Relaxed structures: Zr5Bi3As

In Zr5Bi3As, every As atom was replaced by P or Sb. Each began in the structure of Zr5Bi3As, and the atoms and the lattice relaxed within its symmetry.

Zr5Bi3As (P63/mcm), relaxed in LAK (VASP):
{"group": "P6_3/mcm", "cell": {"a": 8.888, "c": 6.205}, "sites": [["As", "2b", 0, 0, 0], ["Bi", "6g", 0, 0.3972, 0.25], ["Zr", "4d", "1/3", "2/3", 0], ["Zr", "6g", 0, 0.2543, 0.75]]}

Zr5Bi3Sb (P63/mcm), relaxed in LAK (VASP):
{"group": "P6_3/mcm", "cell": {"a": 9.123, "c": 6.133}, "sites": [["Bi", "6g", 0, 0.3889, 0.25], ["Sb", "2b", 0, 0, 0], ["Zr", "4d", "1/3", "2/3", 0], ["Zr", "6g", 0, 0.2771, 0.75]]}

Zr5Bi3P (P63/mcm), held on the lattice of Zr5Bi3As, relaxed in PBE (VASP):
{"group": "P6_3/mcm", "cell": {"a": 8.809, "c": 6.085}, "sites": [["Bi", "6g", 0, 0.4, 0.25], ["P", "2b", 0, 0, 0], ["Zr", "4d", "1/3", "2/3", 0], ["Zr", "6g", 0, 0.2431, 0.75]]}
